Relaxed structures: La2FeScO6

In La2FeScO6, every La atom was replaced by Nd or Bi. Each began in the structure of La2FeScO6, and the atoms and the lattice relaxed within its symmetry.

Nd2FeScO6 (P4/mmm), held on the lattice of La2FeScO6, spin-polarized, relaxed in PBEsol (VASP):
{"group": "P4/mmm", "cell": {"a": 3.938, "c": 7.749}, "sites": [["Fe", "1a", 0, 0, 0], ["Nd", "2h", 0.5, 0.5, 0.2428], ["O", "2e", 0, 0.5, 0.5], ["O", "2f", 0, 0.5, 0], ["O", "2g", 0, 0, 0.2346], ["Sc", "1b", 0, 0, 0.5]]}
